Tetragonal Rh8InGaAl6 from first principles

This crystal was built from Rh4GaAl3 (P4/mmm) by replacing 50% of the Ga by In in an ordered pattern.

r2SCAN: meta-GGA DFT (VASP), gave the structure
PET-MAD-S 1.6: machine-learned potential, relaxed for itself

Computing times, on virtual CPUs of a shared Intel Xeon server
Method | k-points | One run
r2SCAN (VASP) | 6×6×6 | not given
r2SCAN (GPAW) | 6×6×6 | 7.1 min on 8 CPUs
MS-PBEl (VASP) | 6×6×6 | not given
PET-MAD-S 1.6 | n/a | under 1 s on 1 CPU
PBEsol+DMFT (w2dynamics) | 6×6×6 | not given
One run is the wall time to compute the 16-atom cell from scratch, at fixed geometry with those k-points, plus any analysis of its bands, orbitals and charges, which differs between methods. DMFT's k-points and times are for primitive cells, which can have fewer atoms, and one run covers its bands and all the iterations of its loop.

The density of states is a broadened average over interpolated bands, and can be 20% or more from the value at the Fermi level itself.

data_Rh8InGaAl6
_symmetry_space_group_name_H-M 'I4/mmm'
_symmetry_Int_Tables_number 139
_cell_length_a 6.028
_cell_length_b 6.028
_cell_length_c 12.057
_cell_angle_alpha 90
_cell_angle_beta 90
_cell_angle_gamma 90
loop_
_atom_site_label
_atom_site_fract_x
_atom_site_fract_y
_atom_site_fract_z
Al1 0 0 0.248
Al2 0 0.5 0
Al3 0 0.5 0.25
In1 0 0 0
Ga1 0 0 0.5
Rh1 0.2554 0.2554 0.1278

Method | Formation energy (eV/atom) | Volume per atom (Å³) | Bulk modulus (GPa) | Density of states within 0.4 eV of E_F (states/eV per atom)
r2SCAN | −1.000 | 13.69 | n/a | 0.35
PET-MAD-S 1.6 | −1.006 | 13.70 | 177 | n/a

It has no band gap in r2SCAN, and the states at the Fermi level are mainly Rh d. Dynamical mean-field theory (PBEsol+DMFT in w2dynamics; U = 4.5 eV and J = 0.67 eV on Rh d) describes the paramagnet at 600 K. Such results depend on U and J. The paramagnet is a Fermi liquid. It has a mass enhancement of 1.1 and no large unscreened d moment.

At 0 K, PET-MAD-S 1.6 finds no imaginary vibration in a supercell of 64 atoms. Its r2SCAN energy of mixing from Rh4GaAl3 and Rh4InAl3 in the P4/mmm structure is +4 meV/atom.